Monoclinic MgZnSiSe4 from first principles

MgZnSiSe4 was derived from MgZnSnO4 (C2/m; itself made from Mg2SiO4 by substitution) by replacing O by Se, then replacing Sn by Si.

GPAW relaxed the cell in PBE, with GPAW's PBE PAW data sets, plane waves to 550 eV, Gaussian smearing of 0.1 eV. A copy was also relaxed with the machine-learned potential SevenNet-0.

Computing times, on virtual CPUs of a shared server
Method | k-points | One run
PBE (GPAW) | 5×5×5 | 11 min on 8 CPUs
SevenNet-0 | n/a | under 1 s on 1 CPU
One run is the wall time to compute the 14-atom cell from scratch, at fixed geometry with those k-points, plus any analysis of its bands, orbitals and charges, which differs between methods.

A machine-learned potential finds that this structure, once disturbed, distorts and gains at least 89 meV per atom.

data_MgZnSiSe4
_symmetry_space_group_name_H-M 'C2/m'
_symmetry_Int_Tables_number 12
_cell_length_a 13.587
_cell_length_b 7.26
_cell_length_c 7.039
_cell_angle_alpha 90
_cell_angle_beta 100.41
_cell_angle_gamma 90
loop_
_atom_site_label
_atom_site_fract_x
_atom_site_fract_y
_atom_site_fract_z
Se1 0.6302 0 0.332
Se2 0.1333 0 0.2709
Se3 0.3511 0.262 0.1776
Mg1 0.25 0.25 0.5
Zn1 0 0 0
Zn2 0 0.5 0.5
Si1 0.2395 0 0.0408

Mg has 6 Se at 2.58 to 2.86 Å; Si has 5 Se at 2.36 to 2.51 Å.

Property | PBE | SevenNet-0
Formation energy (eV/atom) | −0.505 | −0.543
Volume per atom (Å³) | 24.39 | 24.52

At 0 K, SevenNet-0 finds it unstable, with imaginary vibration at the zone centre (down to 85i cm⁻¹).